Relaxed structures: Mg3ZnN

In Mg3ZnN, one Zn atom in 7 was replaced by Co or In. All runs used one cell of 35 atoms, in which the atoms and the lattice relaxed.

Mg3ZnN (R-3m), relaxed in PBE (VASP):
{"group": "R-3m", "cell": {"a": 6.064, "c": 7.42}, "sites": [["Mg", "9e", 0, 0.5, 0], ["N", "3b", 0, 0, 0.5], ["Zn", "3a", 0, 0, 0]]}

Co substituting for Zn in Mg3ZnN (R-3m), 1 in 7, spin-polarized, relaxed in PBE (VASP):
{"group": "R-3", "cell": {"a": 15.998, "c": 7.411}, "sites": [["Co", "3a", 0, 0, 0], ["Mg", "9e", 0, 0.5, 0], ["Mg", "18f", 0.0231, 0.1161, 0.3261], ["Mg", "18f", 0.0236, 0.6182, 0.3348], ["Mg", "18f", 0.0694, 0.8609, 0.0006], ["N", "3b", 0, 0, 0.5], ["N", "18f", 0.0477, 0.239, 0.1671], ["Zn", "18f", 0.0478, 0.2377, 0.6662]]}

In substituting for Zn in Mg3ZnN (R-3m), 1 in 7, relaxed in PBE (VASP):
{"group": "R-3", "cell": {"a": 16.099, "c": 7.45}, "sites": [["In", "3a", 0, 0, 0], ["Mg", "9e", 0, 0.5, 0], ["Mg", "18f", 0.0239, 0.6194, 0.3327], ["Mg", "18f", 0.024, 0.1202, 0.3364], ["Mg", "18f", 0.0722, 0.8556, 0.9998], ["N", "3b", 0, 0, 0.5], ["N", "18f", 0.0479, 0.2391, 0.1675], ["Zn", "18f", 0.0476, 0.2387, 0.6674]]}
